Relaxed structures: SiGe

In SiGe, one Si atom in 24 (site 3 of 4) was replaced by B, Mg or Co. All runs used one cell of 48 atoms, in which the atoms and the lattice relaxed.

B substituting for Si (site 3 of 4) in SiGe (R3), 1 in 24, relaxed in r2SCAN:
{"group": "R3", "cell": {"a": 13.444, "c": 19.256}, "sites": [["B", "3a", 0, 0, 0.6906], ["Ge", "3a", 0, 0, 0.0214], ["Ge", "3a", 0, 0, 0.148], ["Ge", "3a", 0, 0, 0.4769], ["Ge", "9b", 0.0005, 0.4999, 0.477], ["Ge", "9b", 0.0012, 0.6654, 0.6456], ["Ge", "9b", 0.0012, 0.5, 0.1488], ["Ge", "9b", 0.0019, 0.1481, 0.6497], ["Ge", "9b", 0.164, 0.4967, 0.6435], ["Ge", "9b", 0.1658, 0.4983, 0.9784], ["Ge", "9b", 0.1681, 0.3386, 0.3553], ["Si", "3a", 0, 0, 0.3525], ["Si", "3a", 0, 0, 0.7996], ["Si", "9b", 0.0002, 0.4993, 0.6898], ["Si", "9b", 0.0007, 0.1617, 0.8515], ["Si", "9b", 0.001, 0.669, 0.1874], ["Si", "9b", 0.0016, 0.1697, 0.1871], ["Si", "9b", 0.0048, 0.5019, 0.3522], ["Si", "9b", 0.166, 0.0025, 0.5239], ["Si", "9b", 0.167, 0.3348, 0.1469]]}

B substituting for Si (site 3 of 4) in SiGe (R3), 1 in 24, relaxed in PBEsol:
{"group": "R3", "cell": {"a": 13.426, "c": 19.218}, "sites": [["B", "3a", 0, 0, 0.6906], ["Ge", "3a", 0, 0, 0.0216], ["Ge", "3a", 0, 0, 0.1484], ["Ge", "3a", 0, 0, 0.4766], ["Ge", "9b", 0.0006, 0.4999, 0.4767], ["Ge", "9b", 0.0011, 0.6653, 0.6456], ["Ge", "9b", 0.0013, 0.4999, 0.1491], ["Ge", "9b", 0.0019, 0.1471, 0.65], ["Ge", "9b", 0.1639, 0.4966, 0.6433], ["Ge", "9b", 0.1655, 0.4981, 0.9784], ["Ge", "9b", 0.1681, 0.339, 0.3554], ["Si", "3a", 0, 0, 0.3521], ["Si", "3a", 0, 0, 0.799], ["Si", "9b", 0.0002, 0.4993, 0.6901], ["Si", "9b", 0.0008, 0.1612, 0.8513], ["Si", "9b", 0.001, 0.6691, 0.1873], ["Si", "9b", 0.0016, 0.17, 0.187], ["Si", "9b", 0.0051, 0.5018, 0.3517], ["Si", "9b", 0.1659, 0.0028, 0.5242], ["Si", "9b", 0.167, 0.335, 0.1471]]}

Mg substituting for Si (site 3 of 4) in SiGe (R3), 1 in 24, relaxed in r2SCAN:
{"group": "R3", "cell": {"a": 13.545, "c": 19.527}, "sites": [["Ge", "3a", 0, 0, 0.022], ["Ge", "3a", 0, 0, 0.1478], ["Ge", "3a", 0, 0, 0.4778], ["Ge", "9b", 0.0013, 0.1709, 0.9805], ["Ge", "9b", 0.0018, 0.5006, 0.4785], ["Ge", "9b", 0.0024, 0.1729, 0.6398], ["Ge", "9b", 0.003, 0.667, 0.6445], ["Ge", "9b", 0.1668, 0.3341, 0.3536], ["Ge", "9b", 0.1669, 0.003, 0.3114], ["Ge", "9b", 0.1677, 0.3358, 0.4795], ["Mg", "3a", 0, 0, 0.6946], ["Si", "3a", 0, 0, 0.3538], ["Si", "3a", 0, 0, 0.8232], ["Si", "9b", 0.0003, 0.6654, 0.8535], ["Si", "9b", 0.0006, 0.5009, 0.8122], ["Si", "9b", 0.0007, 0.4993, 0.3541], ["Si", "9b", 0.0007, 0.165, 0.8574], ["Si", "9b", 0.0009, 0.1689, 0.1872], ["Si", "9b", 0.1643, 0.496, 0.1849], ["Si", "9b", 0.1664, 0.8324, 0.0233]]}

Mg substituting for Si (site 3 of 4) in SiGe (R3), 1 in 24, relaxed in PBEsol:
{"group": "R3", "cell": {"a": 13.523, "c": 19.505}, "sites": [["Ge", "3a", 0, 0, 0.0218], ["Ge", "3a", 0, 0, 0.1478], ["Ge", "3a", 0, 0, 0.4772], ["Ge", "9b", 0.0012, 0.1714, 0.9809], ["Ge", "9b", 0.0021, 0.5008, 0.4784], ["Ge", "9b", 0.0026, 0.1714, 0.6392], ["Ge", "9b", 0.0032, 0.667, 0.6444], ["Ge", "9b", 0.1671, 0.0028, 0.3112], ["Ge", "9b", 0.1671, 0.3348, 0.3533], ["Ge", "9b", 0.1679, 0.3361, 0.4793], ["Mg", "3a", 0, 0, 0.6967], ["Si", "3a", 0, 0, 0.3533], ["Si", "3a", 0, 0, 0.8249], ["Si", "9b", 0.0003, 0.6654, 0.8535], ["Si", "9b", 0.0007, 0.501, 0.8122], ["Si", "9b", 0.0007, 0.1654, 0.8579], ["Si", "9b", 0.0009, 0.1691, 0.187], ["Si", "9b", 0.0015, 0.4997, 0.3541], ["Si", "9b", 0.1644, 0.4962, 0.1842], ["Si", "9b", 0.1665, 0.8321, 0.0236]]}

Co substituting for Si (site 3 of 4) in SiGe (R3), 1 in 24, spin-polarized, relaxed in r2SCAN:
{"group": "R3", "cell": {"a": 13.474, "c": 19.427}, "sites": [["Co", "3a", 0, 0, 0.692], ["Ge", "3a", 0, 0, 0.0223], ["Ge", "3a", 0, 0, 0.1482], ["Ge", "3a", 0, 0, 0.4764], ["Ge", "9b", 0.001, 0.6699, 0.9784], ["Ge", "9b", 0.0015, 0.5005, 0.478], ["Ge", "9b", 0.0022, 0.1572, 0.6438], ["Ge", "9b", 0.1629, 0.4959, 0.6455], ["Ge", "9b", 0.1664, 0.4983, 0.978], ["Ge", "9b", 0.1672, 0.3347, 0.481], ["Ge", "9b", 0.1684, 0.8308, 0.355], ["Si", "3a", 0, 0, 0.3527], ["Si", "3a", 0, 0, 0.8102], ["Si", "9b", 0.0007, 0.163, 0.8549], ["Si", "9b", 0.001, 0.6656, 0.854], ["Si", "9b", 0.0011, 0.1696, 0.1872], ["Si", "9b", 0.004, 0.5023, 0.3538], ["Si", "9b", 0.1665, 0.8329, 0.1463], ["Si", "9b", 0.1665, 0.3336, 0.0236], ["Si", "9b", 0.1671, 0.4985, 0.1866]]}

Co substituting for Si (site 3 of 4) in SiGe (R3), 1 in 24, spin-polarized, relaxed in PBEsol:
{"group": "R3", "cell": {"a": 13.445, "c": 19.385}, "sites": [["Co", "3a", 0, 0, 0.6943], ["Ge", "3a", 0, 0, 0.0222], ["Ge", "3a", 0, 0, 0.1483], ["Ge", "3a", 0, 0, 0.4757], ["Ge", "9b", 0.0012, 0.67, 0.9784], ["Ge", "9b", 0.0016, 0.5006, 0.4775], ["Ge", "9b", 0.0025, 0.1524, 0.6442], ["Ge", "9b", 0.1625, 0.4954, 0.6455], ["Ge", "9b", 0.1656, 0.4979, 0.9779], ["Ge", "9b", 0.1671, 0.3345, 0.4812], ["Ge", "9b", 0.1695, 0.8303, 0.3549], ["Si", "3a", 0, 0, 0.3521], ["Si", "3a", 0, 0, 0.8099], ["Si", "9b", 0.0009, 0.1631, 0.8547], ["Si", "9b", 0.001, 0.6688, 0.1873], ["Si", "9b", 0.001, 0.1698, 0.187], ["Si", "9b", 0.0054, 0.5028, 0.3534], ["Si", "9b", 0.1665, 0.8328, 0.1465], ["Si", "9b", 0.1667, 0.3339, 0.0239], ["Si", "9b", 0.1676, 0.4989, 0.1867]]}
